Relaxed structures: Pt2GeSi

The outermost plane of Ge on both faces of a (100) film of Pt2GeSi was replaced by Ti, Sn or Pb. The film has 16 atoms in its cell. They relaxed, at the in-plane lattice that an earlier step gave it.

A (100) film of Pt2GeSi, about 7 Å thick (on the ordered crystal's own axes), with Ti for the outermost Ge, relaxed in PBEsol:
16
Lattice="5.7075 0 0 0 5.983 0 0 0 18.8325" pbc="T T F"
Ti 5.249 0.582 6.643
Si 2.584 2.554 6.679
Pt 4.382 4.23 6.871
Pt 1.561 4.758 6.89
Pt 1.43 1.131 8.346
Ge 0.341 3.416 8.495
Si 3.274 5.478 8.513
Pt 4.191 1.783 8.598
Pt 1.517 4.775 10.234
Ge 5.366 0.424 10.338
Si 2.434 2.487 10.32
Pt 4.278 4.122 10.486
Pt 4.147 1.767 11.942
Pt 1.326 1.238 11.961
Ti 0.458 3.574 12.19
Si 3.124 5.545 12.154

A (100) film of Pt2GeSi, about 7 Å thick (on the ordered crystal's own axes), with Pb for the outermost Ge, relaxed in PBEsol:
16
Lattice="5.7075 0 0 0 5.983 0 0 0 18.8325" pbc="T T F"
Pb 5.274 0.676 6.03
Si 2.479 2.58 6.814
Pt 4.319 4.139 6.889
Pt 1.529 4.731 6.923
Pt 1.433 1.166 8.453
Si 3.243 5.465 8.491
Pt 4.17 1.744 8.554
Ge 0.291 3.431 8.554
Ge 5.416 0.439 10.278
Si 2.465 2.473 10.341
Pt 1.537 4.736 10.279
Pt 4.275 4.157 10.379
Pt 1.388 1.147 11.943
Pt 4.179 1.739 11.91
Si 3.228 5.572 12.018
Pb 0.433 3.668 12.803
